Relaxed structures: Al3Ni2

A uniaxial stress strained Al3Ni2 along [0001]. Positive strain is tensile. The atoms and the rest of the lattice relaxed, so that the only stress is the imposed one.

Al3Ni2 (P-3m1), relaxed in PW91 (VASP):
{"group": "P-3m1", "cell": {"a": 4.043, "c": 4.906}, "sites": [["Al", "1a", 0, 0, 0], ["Al", "2d", "1/3", "2/3", 0.6478], ["Ni", "2d", "1/3", "2/3", 0.1472]]}

Al3Ni2 (P-3m1), +1% uniaxial strain along [0001], relaxed in PBEsol (our DFT code):
{"group": "P-3m1", "cell": {"a": 3.996, "c": 4.908}, "sites": [["Al", "1a", 0, 0, 0], ["Al", "2d", "1/3", "2/3", 0.6483], ["Ni", "2d", "1/3", "2/3", 0.1459]]}

Al3Ni2 (P-3m1), +1% uniaxial strain along [0001], relaxed in PW91 (VASP):
{"group": "P-3m1", "cell": {"a": 4.036, "c": 4.955}, "sites": [["Al", "1a", 0, 0, 0], ["Al", "2d", "1/3", "2/3", 0.6483], ["Ni", "2d", "1/3", "2/3", 0.1477]]}

Al3Ni2 (P-3m1), +2% uniaxial strain along [0001], relaxed in PBEsol (our DFT code):
{"group": "P-3m1", "cell": {"a": 3.989, "c": 4.957}, "sites": [["Al", "1a", 0, 0, 0], ["Al", "2d", "1/3", "2/3", 0.6488], ["Ni", "2d", "1/3", "2/3", 0.1462]]}

Al3Ni2 (P-3m1), +2% uniaxial strain along [0001], relaxed in PW91 (VASP):
{"group": "P-3m1", "cell": {"a": 4.028, "c": 5.004}, "sites": [["Al", "1a", 0, 0, 0], ["Al", "2d", "1/3", "2/3", 0.6487], ["Ni", "2d", "1/3", "2/3", 0.1481]]}

Al3Ni2 (P-3m1), +3% uniaxial strain along [0001], relaxed in PBEsol (our DFT code):
{"group": "P-3m1", "cell": {"a": 3.981, "c": 5.005}, "sites": [["Al", "1a", 0, 0, 0], ["Al", "2d", "1/3", "2/3", 0.6493], ["Ni", "2d", "1/3", "2/3", 0.1465]]}

Al3Ni2 (P-3m1), +3% uniaxial strain along [0001], relaxed in PW91 (VASP):
{"group": "P-3m1", "cell": {"a": 4.021, "c": 5.053}, "sites": [["Al", "1a", 0, 0, 0], ["Al", "2d", "1/3", "2/3", 0.6491], ["Ni", "2d", "1/3", "2/3", 0.1486]]}

Al3Ni2 (P-3m1), +3% uniaxial strain along [0001], relaxed in r2SCAN (our DFT code):
{"group": "P-3m1", "cell": {"a": 3.985, "c": 5.008}, "sites": [["Al", "1a", 0, 0, 0], ["Al", "2d", "1/3", "2/3", 0.65], ["Ni", "2d", "1/3", "2/3", 0.1469]]}

Al3Ni2 (P-3m1), +3% uniaxial strain along [0001], other dimensions held, relaxed in PBEsol (our DFT code):
{"group": "P-3m1", "cell": {"a": 4.003, "c": 5.005}, "sites": [["Al", "1a", 0, 0, 0], ["Al", "2d", "1/3", "2/3", 0.6494], ["Ni", "2d", "1/3", "2/3", 0.1461]]}

Al3Ni2 (P-3m1), +3% uniaxial strain along [0001], other dimensions held, relaxed in PW91 (VASP):
{"group": "P-3m1", "cell": {"a": 4.043, "c": 5.053}, "sites": [["Al", "1a", 0, 0, 0], ["Al", "2d", "1/3", "2/3", 0.6493], ["Ni", "2d", "1/3", "2/3", 0.1482]]}
